Cubic CaIn3Pd4 from first principles

This crystal was built from CaPd (Pm-3m) by replacing 75% of the Ca by In in an ordered pattern.

How was it computed?
The geometry is from r2SCAN (VASP, 450 eV cutoff) under symmetry constraints. Values from PBEsol (VASP) follow a separate relaxation.

Computing times, on virtual CPUs of a shared Intel Xeon server
Method | k-points | One run
r2SCAN (VASP) | 7×7×7 | 2.6 min on 1 CPU
PBEsol (VASP) | 7×7×7 | 56 s on 1 CPU
mBEEF (VASP) | 7×7×7 | 3.6 min on 1 CPU
One run is the wall time to compute the 8-atom cell from scratch, at fixed geometry with those k-points, plus any analysis of its bands, orbitals and charges, which differs between methods.

r2SCAN: This metal's shear constants change too much with the k-mesh or smearing to give. The thermal expansion is from quasi-harmonic theory to first order, for the perfect crystal. Against 74 measured crystals, r2SCAN's mean coefficient was typically 10% off, and one time in ten 30% or more. PBEsol's was no worse, at 9% and 21%. The phonons were computed in supercells, with k-meshes of their own and a smearing of 0.3 eV. The learned potential's expansion is only a rough guide: typically 10% off PBEsol's, and at times a third or more. A metal's electrons add a small part, which the learned potential leaves out. The heat capacity is that of harmonic phonons and any free electrons at the static lattice, with the work of expansion. Against 65 measured crystals, the heat capacity in r2SCAN or PBEsol was typically 1.5% off, and one time in ten 5% or more.

Where are the atoms?
The crystal is cubic (Im-3m). Its primitive cell in fractional coordinates:
a, b, c = 5.744, 5.744, 5.744 Å; α, β, γ = 70.53°, 70.53°, 109.47°
In 0 0 0
In 0 0.5 0.5
In 0.5 0 0.5
Ca 0.5 0.5 0
Pd 0.5 0 0
Pd 0.5 0.5 0.5
Pd 0 0 0.5
Pd 0 0.5 0

What does the calculation predict?
Formation energy (eV/atom): r2SCAN gives −0.618, PBEsol gives −0.580
Volume per atom (Å³): r2SCAN gives 18.24, PBEsol gives 17.77
Mean linear thermal expansion coefficient at 300 K (10⁻⁶/K): r2SCAN gives 20.0, PBEsol gives 18.3
Heat capacity at constant pressure at 300 K (J/(K·mol of atoms)): r2SCAN gives 25.8, PBEsol gives 25.6

It has no band gap in r2SCAN.

What is known of its stability?
At 0 K, r2SCAN finds no imaginary vibration at the zone centre.